Relaxed structures: Ba2AuCuAs2

In Ba2AuCuAs2, one Cu atom in 4 was replaced by Ni, Cd or Pb. All runs used one cell of 24 atoms, in which the atoms and the lattice relaxed.

Ba2AuCuAs2 (P-6m2), relaxed in PBEsol:
{"group": "P-6m2", "cell": {"a": 4.419, "c": 9.048}, "sites": [["As", "1c", "1/3", "2/3", 0], ["As", "1f", "2/3", "1/3", 0.5], ["Au", "1d", "1/3", "2/3", 0.5], ["Ba", "2g", 0, 0, 0.2465], ["Cu", "1e", "2/3", "1/3", 0]]}

Ba2AuCuAs2 (P-6m2), relaxed in r2SCAN+SOC:
{"group": "P-6m2", "cell": {"a": 4.464, "c": 9.178}, "sites": [["As", "1d", "1/3", "2/3", 0.5], ["As", "1e", "2/3", "1/3", 0], ["Au", "1f", "2/3", "1/3", 0.5], ["Ba", "2g", 0, 0, 0.2474], ["Cu", "1c", "1/3", "2/3", 0]]}

Ba2AuCuAs2 (P-6m2), relaxed in HSE06:
{"group": "P-6m2", "cell": {"a": 4.489, "c": 9.125}, "sites": [["As", "1d", "1/3", "2/3", 0.5], ["As", "1e", "2/3", "1/3", 0], ["Au", "1f", "2/3", "1/3", 0.5], ["Ba", "2g", 0, 0, 0.2475], ["Cu", "1c", "1/3", "2/3", 0]]}

Ba2AuCuAs2 (P-6m2), relaxed in HISS:
{"group": "P-6m2", "cell": {"a": 4.477, "c": 9.109}, "sites": [["As", "1d", "1/3", "2/3", 0.5], ["As", "1e", "2/3", "1/3", 0], ["Au", "1f", "2/3", "1/3", 0.5], ["Ba", "2g", 0, 0, 0.2475], ["Cu", "1c", "1/3", "2/3", 0]]}

Ni substituting for Cu in Ba2AuCuAs2 (P-6m2), 1 in 4, relaxed in r2SCAN:
{"group": "P-6m2", "cell": {"a": 8.879, "c": 9.256}, "sites": [["As", "1b", 0, 0, 0.5], ["As", "1e", "2/3", "1/3", 0], ["As", "3j", 0.1639, 0.3279, 0], ["As", "3k", 0.5002, 0.0004, 0.5], ["Au", "1f", "2/3", "1/3", 0.5], ["Au", "3k", 0.1669, 0.3337, 0.5], ["Ba", "2h", "1/3", "2/3", 0.2435], ["Ba", "6n", 0.3291, 0.1646, 0.2419], ["Cu", "3j", 0.0017, 0.5009, 0], ["Ni", "1a", 0, 0, 0]]}

Ni substituting for Cu in Ba2AuCuAs2 (P-6m2), 1 in 4, relaxed in PBEsol:
{"group": "P-6m2", "cell": {"a": 8.77, "c": 9.139}, "sites": [["As", "1b", 0, 0, 0.5], ["As", "1e", "2/3", "1/3", 0], ["As", "3j", 0.1638, 0.3276, 0], ["As", "3k", 0.5002, 0.0004, 0.5], ["Au", "1f", "2/3", "1/3", 0.5], ["Au", "3k", 0.1669, 0.3337, 0.5], ["Ba", "2h", "1/3", "2/3", 0.2416], ["Ba", "6n", 0.3291, 0.1645, 0.2401], ["Cu", "3j", 0.0018, 0.5009, 0], ["Ni", "1a", 0, 0, 0]]}

Ni substituting for Cu in Ba2AuCuAs2 (P-6m2), 1 in 4, relaxed in r2SCAN+SOC:
{"group": "P-6m2", "cell": {"a": 8.856, "c": 9.274}, "sites": [["As", "1b", 0, 0, 0.5], ["As", "1e", "2/3", "1/3", 0], ["As", "3j", 0.1639, 0.3278, 0], ["As", "3k", 0.5002, 0.0005, 0.5], ["Au", "1f", "2/3", "1/3", 0.5], ["Au", "3k", 0.1668, 0.3337, 0.5], ["Ba", "2h", "1/3", "2/3", 0.244], ["Ba", "6n", 0.3292, 0.1646, 0.2421], ["Cu", "3j", 0.0018, 0.5009, 0], ["Ni", "1a", 0, 0, 0]]}

Ni substituting for Cu in Ba2AuCuAs2 (P-6m2), 1 in 4, relaxed in HSE06:
{"group": "P-6m2", "cell": {"a": 8.893, "c": 9.234}, "sites": [["As", "1b", 0, 0, 0.5], ["As", "1e", "2/3", "1/3", 0], ["As", "3j", 0.164, 0.3279, 0], ["As", "3k", 0.5003, 0.0005, 0.5], ["Au", "1f", "2/3", "1/3", 0.5], ["Au", "3k", 0.1669, 0.3338, 0.5], ["Ba", "2h", "1/3", "2/3", 0.2418], ["Ba", "6n", 0.3277, 0.1638, 0.2389], ["Cu", "3j", 0.0025, 0.5013, 0], ["Ni", "1a", 0, 0, 0]]}

Ni substituting for Cu in Ba2AuCuAs2 (P-6m2), 1 in 4, relaxed in HISS:
{"group": "P-6m2", "cell": {"a": 8.869, "c": 9.215}, "sites": [["As", "1b", 0, 0, 0.5], ["As", "1e", "2/3", "1/3", 0], ["As", "3j", 0.1645, 0.329, 0], ["As", "3k", 0.5003, 0.0006, 0.5], ["Au", "1f", "2/3", "1/3", 0.5], ["Au", "3k", 0.1669, 0.3337, 0.5], ["Ba", "2h", "1/3", "2/3", 0.2415], ["Ba", "6n", 0.3273, 0.1636, 0.2381], ["Cu", "3j", 0.0029, 0.5014, 0], ["Ni", "1a", 0, 0, 0]]}

Cd substituting for Cu in Ba2AuCuAs2 (P-6m2), 1 in 4, relaxed in r2SCAN:
{"group": "P-6m2", "cell": {"a": 8.987, "c": 9.291}, "sites": [["As", "1b", 0, 0, 0.5], ["As", "1e", "2/3", "1/3", 0], ["As", "3j", 0.175, 0.3501, 0], ["As", "3k", 0.0005, 0.5002, 0.5], ["Au", "1f", "2/3", "1/3", 0.5], ["Au", "3k", 0.166, 0.332, 0.5], ["Ba", "2h", "1/3", "2/3", 0.2544], ["Ba", "6n", 0.3392, 0.1696, 0.2537], ["Cd", "1a", 0, 0, 0], ["Cu", "3j", 0.5012, 0.0024, 0]]}

Cd substituting for Cu in Ba2AuCuAs2 (P-6m2), 1 in 4, relaxed in PBEsol:
{"group": "P-6m2", "cell": {"a": 8.869, "c": 9.178}, "sites": [["As", "1b", 0, 0, 0.5], ["As", "1e", "2/3", "1/3", 0], ["As", "3j", 0.1755, 0.3511, 0], ["As", "3k", 0.0004, 0.5002, 0.5], ["Au", "1f", "2/3", "1/3", 0.5], ["Au", "3k", 0.1661, 0.3321, 0.5], ["Ba", "2h", "1/3", "2/3", 0.2537], ["Ba", "6n", 0.3392, 0.1696, 0.2524], ["Cd", "1a", 0, 0, 0], ["Cu", "3j", 0.5013, 0.0025, 0]]}

Cd substituting for Cu in Ba2AuCuAs2 (P-6m2), 1 in 4, relaxed in r2SCAN+SOC:
{"group": "P-6m2", "cell": {"a": 8.965, "c": 9.302}, "sites": [["As", "1b", 0, 0, 0.5], ["As", "1e", "2/3", "1/3", 0], ["As", "3j", 0.175, 0.3499, 0], ["As", "3k", 0.0006, 0.5003, 0.5], ["Au", "1f", "2/3", "1/3", 0.5], ["Au", "3k", 0.1661, 0.3321, 0.5], ["Ba", "2h", "1/3", "2/3", 0.2544], ["Ba", "6n", 0.3393, 0.1696, 0.2539], ["Cd", "1a", 0, 0, 0], ["Cu", "3j", 0.5014, 0.0028, 0]]}

Cd substituting for Cu in Ba2AuCuAs2 (P-6m2), 1 in 4, relaxed in HSE06:
{"group": "P-6m2", "cell": {"a": 9.003, "c": 9.274}, "sites": [["As", "1b", 0, 0, 0.5], ["As", "1e", "2/3", "1/3", 0], ["As", "3j", 0.1737, 0.3474, 0], ["As", "3k", 0.0005, 0.5002, 0.5], ["Au", "1f", "2/3", "1/3", 0.5], ["Au", "3k", 0.1662, 0.3324, 0.5], ["Ba", "2h", "1/3", "2/3", 0.2536], ["Ba", "6n", 0.3392, 0.1696, 0.2542], ["Cd", "1a", 0, 0, 0], ["Cu", "3j", 0.5019, 0.0037, 0]]}

Cd substituting for Cu in Ba2AuCuAs2 (P-6m2), 1 in 4, relaxed in HISS:
{"group": "P-6m2", "cell": {"a": 8.977, "c": 9.265}, "sites": [["As", "1b", 0, 0, 0.5], ["As", "1e", "2/3", "1/3", 0], ["As", "3j", 0.173, 0.346, 0], ["As", "3k", 0.0006, 0.5003, 0.5], ["Au", "1f", "2/3", "1/3", 0.5], ["Au", "3k", 0.1662, 0.3324, 0.5], ["Ba", "2h", "1/3", "2/3", 0.2533], ["Ba", "6n", 0.3393, 0.1697, 0.2543], ["Cd", "1a", 0, 0, 0], ["Cu", "3j", 0.502, 0.0041, 0]]}

Pb substituting for Cu in Ba2AuCuAs2 (P-6m2), 1 in 4, relaxed in r2SCAN:
{"group": "P-6m2", "cell": {"a": 9.006, "c": 9.407}, "sites": [["As", "1b", 0, 0, 0.5], ["As", "1e", "2/3", "1/3", 0], ["As", "3j", 0.1859, 0.3718, 0], ["As", "3k", 0.5007, 0.0014, 0.5], ["Au", "1f", "2/3", "1/3", 0.5], ["Au", "3k", 0.1653, 0.3307, 0.5], ["Ba", "2h", "1/3", "2/3", 0.2623], ["Ba", "6n", 0.3331, 0.1666, 0.2519], ["Cu", "3j", 0.5005, 0.0011, 0], ["Pb", "1a", 0, 0, 0]]}

Pb substituting for Cu in Ba2AuCuAs2 (P-6m2), 1 in 4, relaxed in PBEsol:
{"group": "P-6m2", "cell": {"a": 8.892, "c": 9.284}, "sites": [["As", "1b", 0, 0, 0.5], ["As", "1e", "2/3", "1/3", 0], ["As", "3j", 0.186, 0.3719, 0], ["As", "3k", 0.5005, 0.0011, 0.5], ["Au", "1f", "2/3", "1/3", 0.5], ["Au", "3k", 0.1655, 0.331, 0.5], ["Ba", "2h", "1/3", "2/3", 0.2624], ["Ba", "6n", 0.3341, 0.167, 0.2522], ["Cu", "3j", 0.5018, 0.0035, 0], ["Pb", "1a", 0, 0, 0]]}

Pb substituting for Cu in Ba2AuCuAs2 (P-6m2), 1 in 4, relaxed in r2SCAN+SOC:
{"group": "P-6m2", "cell": {"a": 8.985, "c": 9.409}, "sites": [["As", "1b", 0, 0, 0.5], ["As", "1e", "2/3", "1/3", 0], ["As", "3j", 0.1863, 0.3726, 0], ["As", "3k", 0.5008, 0.0017, 0.5], ["Au", "1f", "2/3", "1/3", 0.5], ["Au", "3k", 0.1654, 0.3307, 0.5], ["Ba", "2h", "1/3", "2/3", 0.2632], ["Ba", "6n", 0.3328, 0.1664, 0.2517], ["Cu", "3j", 0.5008, 0.0016, 0], ["Pb", "1a", 0, 0, 0]]}

Pb substituting for Cu in Ba2AuCuAs2 (P-6m2), 1 in 4, relaxed in HSE06:
{"group": "P-6m2", "cell": {"a": 9.018, "c": 9.38}, "sites": [["As", "1b", 0, 0, 0.5], ["As", "1e", "2/3", "1/3", 0], ["As", "3j", 0.1846, 0.3692, 0], ["As", "3k", 0.5006, 0.0012, 0.5], ["Au", "1f", "2/3", "1/3", 0.5], ["Au", "3k", 0.1655, 0.331, 0.5], ["Ba", "2h", "1/3", "2/3", 0.2621], ["Ba", "6n", 0.3323, 0.1661, 0.2528], ["Cu", "3j", 0.5022, 0.0044, 0], ["Pb", "1a", 0, 0, 0]]}

Pb substituting for Cu in Ba2AuCuAs2 (P-6m2), 1 in 4, relaxed in HISS:
{"group": "P-6m2", "cell": {"a": 8.993, "c": 9.361}, "sites": [["As", "1b", 0, 0, 0.5], ["As", "1e", "2/3", "1/3", 0], ["As", "3j", 0.1842, 0.3684, 0], ["As", "3k", 0.5006, 0.0011, 0.5], ["Au", "1f", "2/3", "1/3", 0.5], ["Au", "3k", 0.1654, 0.3309, 0.5], ["Ba", "2h", "1/3", "2/3", 0.2623], ["Ba", "6n", 0.3322, 0.1661, 0.2529], ["Cu", "3j", 0.5024, 0.0048, 0], ["Pb", "1a", 0, 0, 0]]}
